Relaxed structures: In2SbAs

Films of In2SbAs with (100) faces were cut to different thicknesses. Each has the bulk's composition, and bare surfaces. Indices refer to the conventional cell of the ordered crystal (P-4m2). On the cubic axes of the simpler crystal in which Sb and As aren't told apart, (100) is of the type {110}. The in-plane lattice was held at the bulk's, and all atoms relaxed.

The (100) surface of In2SbAs (P-4m2), 6.8 Å film, relaxed in PBE:
12
Lattice="4.5416 0 0 0 12.7877 0 0 0 17.5416" pbc="T T F"
Sb 2.271 9.412 6.147
As 2.271 3.291 6.337
In 0 10.915 6.894
In 0 4.596 6.963
Sb 0 0.297 8.771
In 2.271 2.081 8.771
As 0 6.584 8.771
In 2.271 8.143 8.771
In 0 4.596 10.579
In 0 10.915 10.648
As 2.271 3.291 11.204
Sb 2.271 9.412 11.394

The (100) surface of In2SbAs (P-4m2), 11.4 Å film, relaxed in PBE:
20
Lattice="4.5416 0 0 0 12.7877 0 0 0 22.0832" pbc="T T F"
Sb 2.271 9.361 6.107
As 2.271 3.243 6.388
In 0 10.81 6.951
In 0 4.486 7.097
In 2.271 7.984 8.645
Sb 0 0.215 8.75
In 2.271 1.944 8.747
As 0 6.491 8.828
As 2.271 3.407 11.042
In 0 4.94 11.042
Sb 2.271 9.581 11.042
In 0 11.294 11.042
Sb 0 0.215 13.334
In 2.271 1.944 13.337
As 0 6.491 13.255
In 2.271 7.984 13.438
In 0 4.486 14.986
In 0 10.81 15.132
As 2.271 3.243 15.695
Sb 2.271 9.361 15.976

The (100) surface of In2SbAs (P-4m2), 15.9 Å film, relaxed in PBE:
28
Lattice="4.5416 0 0 0 12.7877 0 0 0 26.6248" pbc="T T F"
Sb 2.271 9.323 6.085
As 2.271 3.227 6.408
In 0 10.772 6.936
In 0 4.461 7.133
In 2.271 7.938 8.617
Sb 0 0.172 8.743
In 2.271 1.899 8.749
As 0 6.456 8.877
As 2.271 3.377 11.045
Sb 2.271 9.558 10.993
In 0 11.264 11.047
In 0 4.886 11.093
Sb 0 0.192 13.312
In 2.271 1.901 13.312
As 0 6.399 13.312
In 2.271 7.89 13.312
In 0 4.886 15.532
As 2.271 3.377 15.58
Sb 2.271 9.558 15.631
In 0 11.264 15.578
As 0 6.456 17.748
Sb 0 0.172 17.881
In 2.271 1.899 17.876
In 2.271 7.938 18.008
In 0 4.461 19.491
In 0 10.772 19.689
As 2.271 3.227 20.217
Sb 2.271 9.323 20.54

The (100) surface of In2SbAs (P-4m2), 20.4 Å film, relaxed in PBE:
36
Lattice="4.5416 0 0 0 12.7877 0 0 0 31.1664" pbc="T T F"
Sb 2.271 9.302 6.08
As 2.271 3.215 6.418
In 0 10.752 6.933
In 0 4.445 7.149
In 2.271 7.914 8.611
Sb 0 0.153 8.74
In 2.271 1.881 8.755
As 0 6.436 8.896
Sb 2.271 9.541 10.98
In 0 11.247 11.045
As 2.271 3.359 11.054
In 0 4.867 11.118
Sb 0 0.171 13.313
In 2.271 1.879 13.317
As 0 6.371 13.347
In 2.271 7.859 13.284
As 2.271 3.369 15.583
In 0 4.856 15.583
Sb 2.271 9.548 15.583
In 0 11.249 15.583
In 2.271 1.879 17.849
As 0 6.371 17.82
Sb 0 0.171 17.854
In 2.271 7.859 17.883
In 0 4.867 20.049
As 2.271 3.359 20.113
In 0 11.247 20.122
Sb 2.271 9.541 20.187
As 0 6.436 22.27
Sb 0 0.153 22.426
In 2.271 1.881 22.412
In 2.271 7.914 22.555
In 0 4.445 24.018
In 0 10.752 24.233
As 2.271 3.215 24.749
Sb 2.271 9.302 25.086
